Relaxed structures: TiMoSTe3

One point defect at a time was put into TiMoSTe3: S-on-Mo antisite; Te interstitial. The perfect cell has 54 atoms. Its lattice was held, and the atoms relaxed.

A neutral S-on-Mo antisite in TiMoSTe3 (P3m1), 54-atom cell, spin-polarized, relaxed in r2SCAN+rVV10:
54
Lattice="-10.6292 0 0 5.3146 9.2051 0 -5.3146 -3.0684 -13.6194" pbc="T T T"
Te -14.188 -2.193 -12.154
Te -7.024 -2.078 -12.201
Te -12.282 1.109 -12.154
Te -3.484 4.053 -12.201
Te -10.502 -2.12 -12.128
Te -8.819 1.018 -12.144
Te -5.279 1.002 -12.11
Te -10.63 4.091 -12.143
Te -7.063 4.06 -12.144
Mo -8.715 -1.035 -10.373
Mo -5.233 4.996 -10.373
Mo -5.318 -1.112 -10.326
S -13.401 -0.446 -10.274
Mo -7.073 2.037 -10.338
Mo -10.568 2.086 -10.32
Mo -3.468 2.093 -10.326
Mo -8.862 5.04 -10.32
Mo -1.782 5.12 -10.342
Te -10.705 -2.002 -8.898
Te -8.82 0.991 -8.538
Te -5.291 1.009 -8.545
Te -7.04 4.074 -8.538
Te -3.519 4.094 -8.5
Te -0.015 4.1 -8.509
Te -1.762 7.137 -8.5
Te -1.679 1.178 -8.442
Te 1.683 7.001 -8.442
Te -12.386 -1.031 -5.006
Te -8.854 -1.036 -5.017
Te -5.304 -1.022 -5.004
Te -10.62 2.036 -5.015
Te -7.069 2.035 -5.013
Te -3.538 2.035 -5.004
Te -8.845 5.11 -5.015
Te -5.302 5.117 -5.017
Te -1.762 5.108 -5.018
Ti -8.843 1.015 -3.102
Ti -5.303 1.016 -3.078
Ti -1.765 1.016 -3.092
Ti -7.073 4.082 -3.102
Ti -3.53 4.088 -3.099
Ti 0.008 4.086 -3.104
Ti -1.763 7.149 -3.099
Ti -5.3 7.151 -3.09
Ti 1.781 7.157 -3.092
S -7.083 2.043 -1.787
S -3.535 2.045 -1.784
S 0.013 2.041 -1.801
S -5.313 5.104 -1.791
S -1.759 5.107 -1.796
S 1.782 5.104 -1.801
S -3.534 8.185 -1.791
S 0.004 8.175 -1.784
S 3.552 8.177 -1.781

A neutral S-on-Mo antisite in TiMoSTe3 (P3m1), 54-atom cell, spin-polarized, relaxed in rVV10:
54
Lattice="-10.7796 0 0 5.3898 9.3354 0 -5.3898 -3.1118 -13.6024" pbc="T T T"
Te -14.41 -2.221 -12.203
Te -10.671 -2.138 -12.213
Te -7.142 -2.104 -12.222
Te -8.952 1.03 -12.168
Te -12.468 1.143 -12.203
Te -7.165 4.125 -12.168
Te -3.546 4.125 -12.222
Te -10.784 4.151 -12.159
Te -5.361 1.02 -12.141
Mo -8.885 -1.062 -10.37
Mo -5.32 5.113 -10.37
Mo -5.401 -1.13 -10.322
S -13.633 -0.428 -10.282
Mo -10.724 2.107 -10.315
Mo -7.172 2.066 -10.337
Mo -3.519 2.13 -10.322
Mo -8.984 5.121 -10.315
Mo -1.813 5.196 -10.337
Te -5.462 7.302 -8.796
Te -8.951 1.004 -8.507
Te -5.372 1.026 -8.509
Te -7.142 4.137 -8.507
Te -3.581 4.161 -8.467
Te -0.016 4.158 -8.481
Te -1.801 7.244 -8.467
Te -1.71 1.202 -8.392
Te 1.696 7.103 -8.392
Te -12.549 -1.053 -5.017
Te -8.973 -1.058 -5.023
Te -5.369 -1.034 -5.013
Te -10.757 2.058 -5.029
Te -7.158 2.057 -5.012
Te -3.586 2.055 -5.013
Te -8.958 5.175 -5.029
Te -5.367 5.187 -5.023
Te -1.775 5.174 -5.035
Ti -8.957 1.026 -3.068
Ti -1.782 1.031 -3.07
Ti -7.164 4.132 -3.068
Ti -3.561 4.135 -3.073
Ti 0.015 4.14 -3.079
Ti -5.369 7.249 -3.051
Ti -1.769 7.239 -3.073
Ti 1.809 7.251 -3.07
Ti -5.362 1.021 -3.027
S -7.174 2.067 -1.758
S -3.563 2.079 -1.762
S 0.023 2.064 -1.788
S -5.374 5.17 -1.771
S -1.778 5.175 -1.778
S 1.817 5.171 -1.788
S -3.571 8.292 -1.771
S 0.01 8.269 -1.762
S 3.607 8.29 -1.763

A neutral Te interstitial in TiMoSTe3 (P3m1), 54-atom cell, relaxed in r2SCAN+rVV10:
55
Lattice="-10.6292 0 0 5.3146 9.2051 0 -5.3146 -3.0684 -13.6194" pbc="T T T"
Te -14.103 -1.967 -12.093
Te -10.57 -1.962 -12.096
Te -7.026 -1.961 -12.107
Te -12.359 1.077 -12.06
Te -8.769 1.118 -12.084
Te -5.26 1.103 -12.091
Te -7.013 4.182 -12.1
Te -3.48 4.172 -12.106
Te -10.509 4.228 -11.999
Mo -12.347 -0.956 -10.284
Mo -5.254 -0.953 -10.303
Mo -8.789 -0.935 -10.306
Mo -10.561 2.12 -10.301
Mo -7.02 2.148 -10.291
Mo -3.487 2.135 -10.298
Mo -8.736 5.223 -10.259
Mo -5.243 5.188 -10.309
Mo -1.726 5.209 -10.294
Te -8.793 1.109 -8.509
Te -5.257 1.099 -8.515
Te -1.712 1.107 -8.51
Te -6.986 4.177 -8.477
Te -3.486 4.175 -8.502
Te 0.071 4.18 -8.511
Te -5.243 7.232 -8.512
Te -1.715 7.245 -8.509
Te 1.826 7.253 -8.485
Te -12.498 -1.015 -5.258
Te -8.815 -0.977 -5.204
Te -10.633 2.088 -5.222
Te -3.635 2.056 -5.194
Te -5.333 -1.024 -5.056
Te -1.794 5.139 -5.139
Te -7.1 2.114 -5.035
Te -8.824 5.09 -5.029
Te -5.329 5.137 -4.832
Ti -1.771 1.066 -3.396
Ti -5.403 7.419 -3.428
Ti -8.931 1.006 -3.228
Ti -5.356 1.014 -3.154
Ti -3.503 3.937 -3.234
Ti -0.102 4.079 -3.229
Ti -1.833 7.145 -3.164
Ti 1.753 7.135 -3.154
Ti -7.143 4.034 -2.952
S -3.448 1.833 -1.95
S -0.058 2.042 -1.961
S 3.413 8.43 -1.965
S -1.853 5.099 -1.883
S -0.055 8.139 -1.869
S -3.584 8.204 -1.943
S -7.249 1.872 -1.836
S 1.531 5.049 -1.848
S -5.073 3.938 -1.452
Te -6.125 6.057 -1.252

A neutral Te interstitial in TiMoSTe3 (P3m1), 54-atom cell, relaxed in rVV10:
55
Lattice="-10.7796 0 0 5.3898 9.3354 0 -5.3898 -3.1118 -13.6024" pbc="T T T"
Te -14.303 -1.995 -12.125
Te -10.722 -1.991 -12.125
Te -7.127 -1.988 -12.143
Te -12.54 1.091 -12.079
Te -8.892 1.136 -12.113
Te -5.337 1.121 -12.123
Te -7.113 4.242 -12.13
Te -3.534 4.233 -12.133
Te -10.653 4.294 -12.018
Mo -12.524 -0.973 -10.28
Mo -5.33 -0.966 -10.305
Mo -8.915 -0.948 -10.306
Mo -10.711 2.151 -10.298
Mo -7.119 2.181 -10.287
Mo -3.545 2.167 -10.293
Mo -8.855 5.3 -10.251
Mo -5.32 5.263 -10.304
Mo -1.754 5.285 -10.292
Te -8.918 1.124 -8.477
Te -5.336 1.112 -8.481
Te -1.738 1.123 -8.479
Te -3.537 4.236 -8.465
Te 0.071 4.242 -8.477
Te -5.318 7.336 -8.477
Te -1.74 7.35 -8.478
Te 1.848 7.358 -8.451
Te -7.084 4.237 -8.437
Te -12.679 -1.023 -5.28
Te -8.918 -0.986 -5.219
Te -10.778 2.117 -5.227
Te -3.683 2.08 -5.206
Te -1.81 5.218 -5.149
Te -5.396 -1.041 -5.041
Te -7.196 2.134 -5.041
Te -8.946 5.164 -5.038
Te -5.394 5.216 -4.842
Ti -5.477 7.56 -3.452
Ti -1.781 1.095 -3.366
Ti -9.066 1.011 -3.184
Ti -3.54 3.981 -3.225
Ti -0.115 4.131 -3.198
Ti -5.427 1.031 -3.107
Ti -1.852 7.244 -3.113
Ti 1.79 7.223 -3.104
Ti -7.26 4.068 -2.949
S -3.489 1.858 -1.918
S -0.053 2.075 -1.92
S -1.89 5.17 -1.855
S -3.636 8.311 -1.917
S 3.459 8.57 -1.942
S -7.357 1.883 -1.806
S 1.541 5.102 -1.823
S -0.049 8.249 -1.825
S -5.165 3.985 -1.46
Te -6.228 6.15 -1.276
